Relaxed structures: MgCdS2

In MgCdS2, one S atom in 18 (next to 1 Cd and 3 Mg) was replaced by P, Se or Te. All runs used one cell of 36 atoms, in which the atoms and the lattice relaxed.

P substituting for S (next to 1 Cd and 3 Mg) in MgCdS2 (P3m1), 1 in 18, spin-polarized, relaxed in r2SCAN (VASP):
{"group": "R3m", "cell": {"a": 12.352, "c": 19.732}, "sites": [["Cd", "3a", 0, 0, 0.1133], ["Cd", "3a", 0, 0, 0.4406], ["Cd", "3a", 0, 0, 0.7764], ["Cd", "18c", 0.0015, 0.3317, 0.7789], ["Mg", "9b", 0.2192, 0.4385, 0.2735], ["Mg", "9b", 0.2213, 0.1106, 0.9427], ["Mg", "9b", 0.2222, 0.4443, 0.9444], ["P", "3a", 0, 0, 0.5768], ["S", "3a", 0, 0, 0.2429], ["S", "3a", 0, 0, 0.906], ["S", "9b", 0.2209, 0.1104, 0.0668], ["S", "9b", 0.2213, 0.4425, 0.0692], ["S", "9b", 0.2219, 0.4437, 0.3989], ["S", "18c", 0.0006, 0.3372, 0.5744]]}

P substituting for S (next to 1 Cd and 3 Mg) in MgCdS2 (P3m1), 1 in 18, spin-polarized, relaxed in PBEsol (VASP) (doubtful: this method may have relaxed the cell to another structure than the given one):
{"group": "R3m", "cell": {"a": 12.246, "c": 19.769}, "sites": [["Cd", "3a", 0, 0, 0.1107], ["Cd", "3a", 0, 0, 0.4439], ["Cd", "3a", 0, 0, 0.7832], ["Cd", "18c", 0.0002, 0.3351, 0.1119], ["Mg", "9b", 0.2193, 0.4385, 0.6114], ["Mg", "9b", 0.2211, 0.1105, 0.6092], ["Mg", "9b", 0.222, 0.111, 0.2757], ["P", "3a", 0, 0, 0.9088], ["S", "3a", 0, 0, 0.2392], ["S", "3a", 0, 0, 0.5719], ["S", "9b", 0.2208, 0.1104, 0.7332], ["S", "9b", 0.2213, 0.4427, 0.7354], ["S", "9b", 0.2221, 0.4441, 0.0666], ["S", "18c", 0.0017, 0.3334, 0.2397]]}

Se substituting for S (next to 1 Cd and 3 Mg) in MgCdS2 (P3m1), 1 in 18, relaxed in r2SCAN (VASP):
{"group": "R3m", "cell": {"a": 12.306, "c": 19.927}, "sites": [["Cd", "3a", 0, 0, 0.1116], ["Cd", "3a", 0, 0, 0.4418], ["Cd", "3a", 0, 0, 0.7783], ["Cd", "18c", 0.0002, 0.3344, 0.7791], ["Mg", "9b", 0.2183, 0.4366, 0.2785], ["Mg", "9b", 0.2219, 0.1109, 0.9433], ["Mg", "9b", 0.2222, 0.4444, 0.9427], ["S", "3a", 0, 0, 0.24], ["S", "3a", 0, 0, 0.9068], ["S", "9b", 0.2216, 0.4432, 0.0654], ["S", "9b", 0.2216, 0.4432, 0.4013], ["S", "9b", 0.2222, 0.4443, 0.7331], ["S", "18c", 0.0002, 0.3347, 0.5737], ["Se", "3a", 0, 0, 0.5739]]}

Se substituting for S (next to 1 Cd and 3 Mg) in MgCdS2 (P3m1), 1 in 18, relaxed in PBEsol (VASP):
{"group": "R3m", "cell": {"a": 12.261, "c": 19.781}, "sites": [["Cd", "3a", 0, 0, 0.1114], ["Cd", "3a", 0, 0, 0.4415], ["Cd", "3a", 0, 0, 0.7782], ["Cd", "18c", 0.0001, 0.3344, 0.7788], ["Mg", "9b", 0.2182, 0.4364, 0.2785], ["Mg", "9b", 0.2219, 0.1109, 0.9431], ["Mg", "9b", 0.2222, 0.4444, 0.9423], ["S", "3a", 0, 0, 0.2396], ["S", "3a", 0, 0, 0.9065], ["S", "9b", 0.2216, 0.4432, 0.0661], ["S", "9b", 0.2217, 0.4433, 0.4021], ["S", "9b", 0.2221, 0.4443, 0.7339], ["S", "18c", 0.0003, 0.3347, 0.5733], ["Se", "3a", 0, 0, 0.5737]]}

Te substituting for S (next to 1 Cd and 3 Mg) in MgCdS2 (P3m1), 1 in 18, relaxed in r2SCAN (VASP):
{"group": "R3m", "cell": {"a": 12.362, "c": 20.01}, "sites": [["Cd", "3a", 0, 0, 0.1111], ["Cd", "3a", 0, 0, 0.4439], ["Cd", "3a", 0, 0, 0.7687], ["Cd", "18c", 0.0004, 0.3362, 0.1128], ["Mg", "9b", 0.2117, 0.4234, 0.6154], ["Mg", "9b", 0.2215, 0.1108, 0.2767], ["Mg", "9b", 0.2221, 0.4441, 0.2746], ["S", "3a", 0, 0, 0.24], ["S", "3a", 0, 0, 0.5725], ["S", "9b", 0.2206, 0.4411, 0.3967], ["S", "9b", 0.2206, 0.4412, 0.7371], ["S", "9b", 0.222, 0.444, 0.0665], ["S", "18c", 0.0004, 0.3366, 0.907], ["Te", "3a", 0, 0, 0.9067]]}

Te substituting for S (next to 1 Cd and 3 Mg) in MgCdS2 (P3m1), 1 in 18, relaxed in PBEsol (VASP):
{"group": "R3m", "cell": {"a": 12.312, "c": 19.867}, "sites": [["Cd", "3a", 0, 0, 0.1111], ["Cd", "3a", 0, 0, 0.4437], ["Cd", "3a", 0, 0, 0.7688], ["Cd", "18c", 0.0003, 0.3362, 0.1125], ["Mg", "9b", 0.2115, 0.4231, 0.6155], ["Mg", "9b", 0.2215, 0.1108, 0.2765], ["Mg", "9b", 0.2221, 0.4442, 0.2742], ["S", "3a", 0, 0, 0.2396], ["S", "3a", 0, 0, 0.572], ["S", "9b", 0.2207, 0.4413, 0.3973], ["S", "9b", 0.2207, 0.4414, 0.7381], ["S", "9b", 0.222, 0.444, 0.0672], ["S", "18c", 0.0006, 0.3366, 0.9064], ["Te", "3a", 0, 0, 0.9069]]}
